Monoclinic Pb2ZnNSb from first principles

This crystal was modelled from Sr2ZnNSb (P21/m) by replacing Sr by Pb.

How was it computed?
PBEsol: plane-wave DFT (VASP), gave the structure
SevenNet-0: machine-learned potential, relaxed for itself

Computing times, on virtual CPUs of a shared Intel Xeon server
Method | k-points | One run
PBEsol (VASP) | 5×8×4 | not given
r2SCAN (GPAW) | 5×8×4 | 16 min on 8 CPUs
MGGAC (VASP) | 5×8×4 | not given
N12-SX (VASP) | 3×4×2 | not given
HSE06 (VASP) | 3×4×2 | not given
SevenNet-0 | n/a | under 1 s on 1 CPU
One run is the wall time to compute the 10-atom cell from scratch, at fixed geometry with those k-points, plus any analysis of its bands, orbitals and charges, which differs between methods.

An atom moved by 1.3 Å as the cell relaxed, so its bonds may not be those that it was built with. The cell's proportions changed by 44% as it relaxed. The density of states is a broadened average over interpolated bands, and can be 20% or more from the value at the Fermi level itself.

What does the calculation predict?
Method | Formation energy (eV/atom) | Volume per atom (Å³) | Bulk modulus (GPa) | Density of states at E_F (states/eV per atom)
PBEsol | 0.245 | 24.01 | n/a | 0.34
SevenNet-0 | 0.179 | 26.32 | 26 | n/a

It has no band gap in PBEsol. With 6×10×5 k-points in place of 5×8×4, PBEsol gives a density of states at E_F of 0.24 states/eV per atom.

What is known of its stability?
At 0 K, SevenNet-0 finds no imaginary vibration in a supercell of 80 atoms. In PBEsol it is unstable against its elements.

Where are the atoms?
The crystal is monoclinic (P21/m). Its primitive cell in extended XYZ format, in Å:
10
Lattice="6.4337 0 -0.4929 0 3.6396 0 -3.0791 0 10.4876" pbc="T T T"
N 2.216 2.73 9.504
N 1.139 0.91 0.491
Zn 1.151 2.73 7.975
Zn 2.204 0.91 2.02
Pb 0.167 2.73 3.824
Pb 3.188 0.91 6.171
Pb -1.895 2.73 9.556
Pb 5.249 0.91 0.439
Sb 3.393 2.73 3.634
Sb -0.039 0.91 6.361